Crystal record: SrCoRuGe2 (I-4m2)

SrCoRuGe2 was derived from SrNiRuGe2 (I-4m2) by replacing Ni by Co.

How was it computed?
We optimised the atoms and lattice with plane-wave r2SCAN in our DFT code, keeping the symmetry. For comparison we relaxed it with the hybrid HSE06 (our DFT code).

Computing times, on virtual CPUs of a shared AMD EPYC server
Method | k-points | One run
r2SCAN (our DFT code) | 9×9×9 | 60 s on 1 CPU
r2SCAN+rVV10 (our DFT code) | 9×9×9 | 41 s on 1 CPU
HSE06 (our DFT code) | 7×7×7 | 56 s on 4 CPUs
HISS (our DFT code) | 7×7×7 | 56 s on 4 CPUs
One run is the wall time to compute the 5-atom cell from scratch, at fixed geometry with those k-points, plus any analysis of its bands, orbitals and charges, which differs between methods.

The properties listed below are for a state with no moment on Co. The plasma energy is the unscreened one, from the bands' slopes on the Fermi surface, which was sampled on a fine grid of its own, and not on the k-mesh. It is not the plasmon's energy, which is shifted by transitions between bands. Among metals that have been measured, Drude fits to optical data mostly come within 10% of such values for simple and noble metals. They are up to about 40% lower for transition metals and their compounds, and lower still for strongly correlated ones. The mean over directions is a root mean square. The resistivity is only the part that phonons cause in a perfect, ordered crystal, by the Boltzmann equation with harmonic phonons and no thermal expansion. In tests, half of 74 compounds measured 1.1 to 2 times r2SCAN's value, or 1.2 to 2.1 times PBEsol's, in part from their defects. A quarter measured more, carbides often several times as much, and a few about a third less than was computed. The mean over directions is the inverse of the mean conductivity, and is near a polycrystal's value. HSE06 tends to make a metal's bands too wide and its moments too large, so a GGA is often nearer to measurement.

Where are the atoms?
The crystal is tetragonal (I-4m2). Its primitive cell in POSCAR format:
SrCoRuGe2
1.0
0 -4.1513 0
-4.1513 0 0
2.0756 -2.0756 -5.3405
Co Ge Sr Ru
1 2 1 1
Direct
0.25 0.25 0.5
0.3592 0.6408 0.2815
0.6408 0.3592 0.7185
0 0 0
0.75 0.75 0.5

What does the calculation predict?
Formation energy (eV/atom): r2SCAN gives −0.449, HSE06 gives −0.389
Volume per atom (Å³): r2SCAN gives 18.41, HSE06 gives 18.35
Resistivity from phonons at 300 K (mean over directions), in μΩ cm: r2SCAN gives 28.5
Drude plasma energy (mean over directions), in eV: r2SCAN gives 3.38

It has no band gap in r2SCAN, and the states at the Fermi level are mainly Co d and Ru d. It has none in HSE06 or HISS either. GAM in the program VASP disagrees on the formation energy, giving −0.122 eV/atom.

What is known of its stability?
At 0 K, r2SCAN finds no imaginary vibration in a supercell of 320 atoms.